Relaxed structures: CoNi2Si6

A uniaxial stress strained CoNi2Si6 along [010]. Positive strain is tensile. The atoms and the rest of the lattice relaxed, so that the only stress is the imposed one.

CoNi2Si6 (Immm), -2% uniaxial strain along [010], relaxed in r2SCAN:
{"group": "Immm", "cell": {"a": 3.808, "b": 5.227, "c": 11.429}, "sites": [["Co", "2a", 0, 0, 0], ["Ni", "4i", 0, 0, 0.3325], ["Si", "4h", 0, 0.2523, 0.5], ["Si", "8l", 0, 0.2486, 0.1649]]}

CoNi2Si6 (Immm), -2% uniaxial strain along [010], relaxed in PBEsol:
{"group": "Immm", "cell": {"a": 3.81, "b": 5.227, "c": 11.431}, "sites": [["Co", "2a", 0, 0, 0], ["Ni", "4i", 0, 0, 0.3324], ["Si", "4h", 0, 0.2522, 0.5], ["Si", "8l", 0, 0.2488, 0.1649]]}

CoNi2Si6 (Immm), -1% uniaxial strain along [010], relaxed in r2SCAN:
{"group": "Immm", "cell": {"a": 3.794, "b": 5.281, "c": 11.388}, "sites": [["Co", "2a", 0, 0, 0], ["Ni", "4i", 0, 0, 0.3326], ["Si", "4h", 0, 0.2526, 0.5], ["Si", "8l", 0, 0.2485, 0.165]]}

CoNi2Si6 (Immm), -1% uniaxial strain along [010], relaxed in PBEsol:
{"group": "Immm", "cell": {"a": 3.796, "b": 5.28, "c": 11.39}, "sites": [["Co", "2a", 0, 0, 0], ["Ni", "4i", 0, 0, 0.3326], ["Si", "4h", 0, 0.2525, 0.5], ["Si", "8l", 0, 0.2486, 0.165]]}

CoNi2Si6 (Immm), +1% uniaxial strain along [010], relaxed in r2SCAN:
{"group": "Immm", "cell": {"a": 3.765, "b": 5.387, "c": 11.298}, "sites": [["Co", "2a", 0, 0, 0], ["Ni", "4i", 0, 0, 0.3328], ["Si", "4h", 0, 0.2533, 0.5], ["Si", "8l", 0, 0.2483, 0.1651]]}

CoNi2Si6 (Immm), +1% uniaxial strain along [010], relaxed in PBEsol:
{"group": "Immm", "cell": {"a": 3.767, "b": 5.387, "c": 11.305}, "sites": [["Co", "2a", 0, 0, 0], ["Ni", "4i", 0, 0, 0.3328], ["Si", "4h", 0, 0.253, 0.5], ["Si", "8l", 0, 0.2483, 0.1651]]}

CoNi2Si6 (Immm), +2% uniaxial strain along [010], relaxed in r2SCAN:
{"group": "Immm", "cell": {"a": 3.751, "b": 5.441, "c": 11.261}, "sites": [["Co", "2a", 0, 0, 0], ["Ni", "4i", 0, 0, 0.3329], ["Si", "4h", 0, 0.2534, 0.5], ["Si", "8l", 0, 0.248, 0.1651]]}

CoNi2Si6 (Immm), +2% uniaxial strain along [010], relaxed in PBEsol:
{"group": "Immm", "cell": {"a": 3.754, "b": 5.44, "c": 11.264}, "sites": [["Co", "2a", 0, 0, 0], ["Ni", "4i", 0, 0, 0.333], ["Si", "4h", 0, 0.2533, 0.5], ["Si", "8l", 0, 0.2481, 0.1651]]}

CoNi2Si6 (Immm), +2% uniaxial strain along [010], other dimensions held, relaxed in r2SCAN:
{"group": "Immm", "cell": {"a": 3.779, "b": 5.441, "c": 11.343}, "sites": [["Co", "2a", 0, 0, 0], ["Ni", "4i", 0, 0, 0.3329], ["Si", "4h", 0, 0.2534, 0.5], ["Si", "8l", 0, 0.2482, 0.1651]]}

CoNi2Si6 (Immm), +2% uniaxial strain along [010], other dimensions held, relaxed in PBEsol:
{"group": "Immm", "cell": {"a": 3.782, "b": 5.44, "c": 11.348}, "sites": [["Co", "2a", 0, 0, 0], ["Ni", "4i", 0, 0, 0.3329], ["Si", "4h", 0, 0.2532, 0.5], ["Si", "8l", 0, 0.2481, 0.1651]]}
